Relaxed structures: PtNiSi2

A uniaxial stress strained PtNiSi2 along [010]. Positive strain is tensile. Indices refer to the conventional cell of the ordered crystal (Pmn21). The atoms and the rest of the lattice relaxed, so that the only stress is the imposed one.

PtNiSi2 (Pmn21), -3% uniaxial strain along [010], relaxed in PBE (VASP):
{"group": "Pmn2_1", "cell": {"a": 3.565, "b": 5.248, "c": 5.881}, "sites": [["Ni", "2a", 0, 0.7539, 0.8064], ["Pt", "2a", 0, 0.2573, 0.6884], ["Si", "2a", 0, 0.4214, 0.0885], ["Si", "2a", 0, 0.9284, 0.4167]]}

PtNiSi2 (Pmn21), -1.5% uniaxial strain along [010], relaxed in PBE (VASP):
{"group": "Pmn2_1", "cell": {"a": 3.536, "b": 5.329, "c": 5.866}, "sites": [["Ni", "2a", 0, 0.753, 0.8061], ["Pt", "2a", 0, 0.2567, 0.6874], ["Si", "2a", 0, 0.4222, 0.0873], ["Si", "2a", 0, 0.9273, 0.4193]]}

PtNiSi2 (Pmn21), +1.5% uniaxial strain along [010], relaxed in PBE (VASP):
{"group": "Pmn2_1", "cell": {"a": 3.476, "b": 5.491, "c": 5.848}, "sites": [["Ni", "2a", 0, 0.7508, 0.8053], ["Pt", "2a", 0, 0.2553, 0.6859], ["Si", "2a", 0, 0.4238, 0.0848], ["Si", "2a", 0, 0.926, 0.4239]]}

PtNiSi2 (Pmn21), +3% uniaxial strain along [010], relaxed in PBE (VASP):
{"group": "Pmn2_1", "cell": {"a": 3.448, "b": 5.572, "c": 5.835}, "sites": [["Ni", "2a", 0, 0.7498, 0.8049], ["Pt", "2a", 0, 0.2548, 0.6853], ["Si", "2a", 0, 0.4246, 0.0838], ["Si", "2a", 0, 0.9258, 0.426]]}

PtNiSi2 (Pmn21), +3% uniaxial strain along [010], other dimensions held, relaxed in PBE (VASP):
{"group": "Pmn2_1", "cell": {"a": 3.505, "b": 5.572, "c": 5.857}, "sites": [["Ni", "2a", 0, 0.748, 0.8042], ["Pt", "2a", 0, 0.253, 0.6864], ["Si", "2a", 0, 0.4264, 0.085], ["Si", "2a", 0, 0.9253, 0.4244]]}
